Relaxed structures: C6H4BCl3N2Se

In C6H4BCl3N2Se, every Se atom was replaced by S or Te. Each began in the structure of C6H4BCl3N2Se, and the atoms and the lattice relaxed within its symmetry.

C6H4BCl3N2Se (C2/m), relaxed in r2SCAN+D3(BJ)+SOC:
{"group": "C2/m", "cell": {"a": 15.194, "b": 7.21, "c": 9.996, "beta": 118.26}, "sites": [["B", "4i", 0.1487, 0, 0.8172], ["C", "4i", 0.1279, 0.5, 0.4289], ["C", "4i", 0.1474, 0.5, 0.3037], ["C", "4i", 0.1706, 0, 0.5206], ["C", "4i", 0.193, 0, 0.403], ["C", "4i", 0.207, 0.5, 0.5721], ["C", "4i", 0.2494, 0.5, 0.3305], ["Cl", "4i", 0.1895, 0, 0.0246], ["Cl", "8j", 0.074, 0.2097, 0.727], ["H", "4i", 0.0517, 0.5, 0.4093], ["H", "4i", 0.0942, 0, 0.4999], ["H", "4i", 0.1322, 0, 0.2876], ["H", "4i", 0.1931, 0.5, 0.6686], ["N", "4i", 0.077, 0.5, 0.1581], ["N", "4i", 0.2442, 0, 0.7992], ["Se", "4i", 0.1311, 0.5, 0.0366]]}

C6H4BCl3N2S (C2/m), relaxed in rVV10:
{"group": "C2/m", "cell": {"a": 14.778, "b": 7.108, "c": 9.881, "beta": 115.29}, "sites": [["B", "4i", 0.1436, 0, 0.8295], ["C", "4i", 0.1277, 0.5, 0.4353], ["C", "4i", 0.1511, 0.5, 0.3104], ["C", "4i", 0.167, 0, 0.5222], ["C", "4i", 0.1925, 0, 0.403], ["C", "4i", 0.2059, 0.5, 0.5761], ["C", "4i", 0.246, 0, 0.6674], ["Cl", "4i", 0.1848, 0, 0.0366], ["Cl", "8j", 0.0692, 0.2144, 0.7435], ["H", "4i", 0.0502, 0.5, 0.4188], ["H", "4i", 0.0892, 0, 0.5045], ["H", "4i", 0.1328, 0, 0.2897], ["H", "4i", 0.1897, 0.5, 0.6737], ["N", "4i", 0.0848, 0.5, 0.1638], ["N", "4i", 0.2402, 0, 0.8017], ["S", "4i", 0.1429, 0.5, 0.0587]]}

C6H4BCl3N2S (C2/m), relaxed in r2SCAN+D3(BJ)+SOC:
{"group": "C2/m", "cell": {"a": 14.856, "b": 7.143, "c": 9.914, "beta": 115.51}, "sites": [["B", "4i", 0.1446, 0, 0.8276], ["C", "4i", 0.1296, 0.5, 0.4345], ["C", "4i", 0.1528, 0.5, 0.311], ["C", "4i", 0.1669, 0, 0.5225], ["C", "4i", 0.1923, 0, 0.4046], ["C", "4i", 0.2072, 0.5, 0.5744], ["C", "4i", 0.2454, 0, 0.6665], ["Cl", "4i", 0.1864, 0, 0.0327], ["Cl", "8j", 0.0712, 0.2119, 0.7424], ["H", "4i", 0.0528, 0.5, 0.4177], ["H", "4i", 0.09, 0, 0.5047], ["H", "4i", 0.1331, 0, 0.2921], ["H", "4i", 0.1914, 0.5, 0.6711], ["N", "4i", 0.0874, 0.5, 0.1654], ["N", "4i", 0.2403, 0, 0.7999], ["S", "4i", 0.1449, 0.5, 0.0631]]}

C6H4BCl3N2S (C2/m), relaxed in HSE06+D3(BJ):
{"group": "C2/m", "cell": {"a": 14.85, "b": 7.213, "c": 9.89, "beta": 115.24}, "sites": [["B", "4i", 0.1444, 0, 0.828], ["C", "4i", 0.1289, 0.5, 0.4331], ["C", "4i", 0.153, 0.5, 0.31], ["C", "4i", 0.1678, 0, 0.5228], ["C", "4i", 0.1939, 0, 0.406], ["C", "4i", 0.2055, 0.5, 0.5725], ["C", "4i", 0.2454, 0, 0.6671], ["Cl", "4i", 0.1861, 0, 0.0325], ["Cl", "8j", 0.0714, 0.209, 0.7438], ["H", "4i", 0.0521, 0.5, 0.4155], ["H", "4i", 0.0909, 0, 0.5045], ["H", "4i", 0.1355, 0, 0.2932], ["H", "4i", 0.1892, 0.5, 0.6691], ["N", "4i", 0.0891, 0.5, 0.1649], ["N", "4i", 0.2398, 0, 0.7998], ["S", "4i", 0.147, 0.5, 0.0637]]}

C6H4BCl3N2Te (C2/m), relaxed in rVV10:
{"group": "C2/m", "cell": {"a": 15.88, "b": 7.137, "c": 10.22, "beta": 121.63}, "sites": [["B", "4i", 0.1525, 0, 0.8], ["C", "4i", 0.1294, 0.5, 0.4241], ["C", "4i", 0.1445, 0.5, 0.2982], ["C", "4i", 0.1733, 0, 0.5147], ["C", "4i", 0.1921, 0, 0.3976], ["C", "4i", 0.2094, 0.5, 0.5721], ["C", "4i", 0.2459, 0.5, 0.3303], ["Cl", "4i", 0.1901, 0, 0.0102], ["Cl", "8j", 0.0761, 0.2135, 0.704], ["H", "4i", 0.0544, 0.5, 0.4011], ["H", "4i", 0.0979, 0, 0.4895], ["H", "4i", 0.13, 0, 0.2787], ["H", "4i", 0.1974, 0.5, 0.6676], ["N", "4i", 0.0706, 0.5, 0.1503], ["N", "4i", 0.247, 0, 0.7956], ["Te", "4i", 0.1147, 0.5, 0.9985]]}

C6H4BCl3N2Te (C2/m), relaxed in r2SCAN+D3(BJ)+SOC:
{"group": "C2/m", "cell": {"a": 15.891, "b": 7.196, "c": 10.302, "beta": 122.14}, "sites": [["B", "4i", 0.1546, 0, 0.8012], ["C", "4i", 0.1284, 0.5, 0.4178], ["C", "4i", 0.1434, 0.5, 0.2938], ["C", "4i", 0.1744, 0, 0.5196], ["C", "4i", 0.1931, 0, 0.4044], ["C", "4i", 0.2086, 0.5, 0.5646], ["C", "4i", 0.2446, 0.5, 0.3266], ["Cl", "4i", 0.1928, 0, 0.0083], ["Cl", "8j", 0.079, 0.2103, 0.7055], ["H", "4i", 0.0535, 0.5, 0.3941], ["H", "4i", 0.0991, 0, 0.494], ["H", "4i", 0.131, 0, 0.2864], ["H", "4i", 0.1971, 0.5, 0.659], ["N", "4i", 0.0701, 0.5, 0.147], ["N", "4i", 0.2493, 0, 0.798], ["Te", "4i", 0.1139, 0.5, 0.9999]]}

C6H4BCl3N2Te (C2/m), relaxed in HSE06+D3(BJ):
{"group": "C2/m", "cell": {"a": 15.784, "b": 7.221, "c": 10.249, "beta": 121.92}, "sites": [["B", "4i", 0.1541, 0, 0.8019], ["C", "4i", 0.1276, 0.5, 0.4179], ["C", "4i", 0.1431, 0.5, 0.2936], ["C", "4i", 0.1744, 0, 0.5192], ["C", "4i", 0.1935, 0, 0.4044], ["C", "4i", 0.2075, 0.5, 0.5645], ["C", "4i", 0.2445, 0.5, 0.3265], ["Cl", "4i", 0.1928, 0, 0.0089], ["Cl", "8j", 0.0787, 0.2085, 0.707], ["H", "4i", 0.0524, 0.5, 0.3942], ["H", "4i", 0.0987, 0, 0.4935], ["H", "4i", 0.1315, 0, 0.2861], ["H", "4i", 0.1957, 0.5, 0.6591], ["N", "4i", 0.0704, 0.5, 0.147], ["N", "4i", 0.2492, 0, 0.798], ["Te", "4i", 0.1152, 0.5, 0.0014]]}

C6H4BCl3N2Te (C2/m), held on the lattice of C6H4BCl3N2Se, relaxed in r2SCAN+D3(BJ):
{"group": "C2/m", "cell": {"a": 15.191, "b": 7.211, "c": 9.994, "beta": 118.26}, "sites": [["B", "4i", 0.1484, 0, 0.8074], ["C", "4i", 0.1202, 0.5, 0.4201], ["C", "4i", 0.1392, 0.5, 0.2943], ["C", "4i", 0.1788, 0, 0.5259], ["C", "4i", 0.1983, 0.5, 0.5643], ["C", "4i", 0.2014, 0, 0.4088], ["C", "4i", 0.2425, 0.5, 0.3234], ["Cl", "4i", 0.1796, 0, 0.0138], ["Cl", "8j", 0.0724, 0.2075, 0.7123], ["H", "4i", 0.044, 0.5, 0.4006], ["H", "4i", 0.1022, 0, 0.5038], ["H", "4i", 0.1411, 0, 0.293], ["H", "4i", 0.1834, 0.5, 0.6598], ["N", "4i", 0.0682, 0.5, 0.149], ["N", "4i", 0.2467, 0, 0.8022], ["Te", "4i", 0.1196, 0.5, 0.0017]]}

C6H4BCl3N2Te (C2/m), held on the lattice of C6H4BCl3N2Se, relaxed in rVV10:
{"group": "C2/m", "cell": {"a": 15.174, "b": 7.168, "c": 9.97, "beta": 118.32}, "sites": [["B", "4i", 0.146, 0, 0.8059], ["C", "4i", 0.122, 0.5, 0.4249], ["C", "4i", 0.1407, 0.5, 0.2975], ["C", "4i", 0.1761, 0, 0.5213], ["C", "4i", 0.1983, 0, 0.4026], ["C", "4i", 0.2008, 0.5, 0.5705], ["C", "4i", 0.2446, 0.5, 0.3265], ["Cl", "4i", 0.1773, 0, 0.0152], ["Cl", "8j", 0.0688, 0.2105, 0.7101], ["H", "4i", 0.0454, 0.5, 0.4056], ["H", "4i", 0.0988, 0, 0.4992], ["H", "4i", 0.1372, 0, 0.2857], ["H", "4i", 0.1858, 0.5, 0.6668], ["N", "4i", 0.0685, 0.5, 0.1511], ["N", "4i", 0.2441, 0, 0.8], ["Te", "4i", 0.1194, 0.5, 0.9989]]}

C6H4BCl3N2Te (C2/m), held on the lattice of C6H4BCl3N2Se, relaxed in r2SCAN+D3(BJ)+SOC:
{"group": "C2/m", "cell": {"a": 15.195, "b": 7.209, "c": 9.997, "beta": 118.28}, "sites": [["B", "4i", 0.1485, 0, 0.8076], ["C", "4i", 0.1202, 0.5, 0.4201], ["C", "4i", 0.1392, 0.5, 0.2942], ["C", "4i", 0.1788, 0, 0.526], ["C", "4i", 0.1983, 0.5, 0.5642], ["C", "4i", 0.2014, 0, 0.4089], ["C", "4i", 0.2425, 0.5, 0.3232], ["Cl", "4i", 0.1798, 0, 0.014], ["Cl", "8j", 0.0725, 0.2077, 0.7125], ["H", "4i", 0.0441, 0.5, 0.4004], ["H", "4i", 0.1022, 0, 0.5039], ["H", "4i", 0.1411, 0, 0.2931], ["H", "4i", 0.1835, 0.5, 0.6597], ["N", "4i", 0.0682, 0.5, 0.149], ["N", "4i", 0.2467, 0, 0.8022], ["Te", "4i", 0.1195, 0.5, 0.0015]]}

C6H4BCl3N2Te (C2/m), held on the lattice of C6H4BCl3N2Se, relaxed in HSE06+D3(BJ):
{"group": "C2/m", "cell": {"a": 15.16, "b": 7.263, "c": 9.983, "beta": 118.3}, "sites": [["B", "4i", 0.1488, 0, 0.8084], ["C", "4i", 0.1192, 0.5, 0.4184], ["C", "4i", 0.1388, 0.5, 0.2929], ["C", "4i", 0.1794, 0, 0.5262], ["C", "4i", 0.1968, 0.5, 0.5623], ["C", "4i", 0.2025, 0, 0.4101], ["C", "4i", 0.242, 0.5, 0.3225], ["Cl", "4i", 0.1811, 0, 0.0143], ["Cl", "8j", 0.0733, 0.2054, 0.7142], ["H", "4i", 0.0427, 0.5, 0.3979], ["H", "4i", 0.1024, 0, 0.5035], ["H", "4i", 0.1424, 0, 0.2939], ["H", "4i", 0.1818, 0.5, 0.6577], ["N", "4i", 0.0685, 0.5, 0.1481], ["N", "4i", 0.2471, 0, 0.8024], ["Te", "4i", 0.1202, 0.5, 0.0024]]}
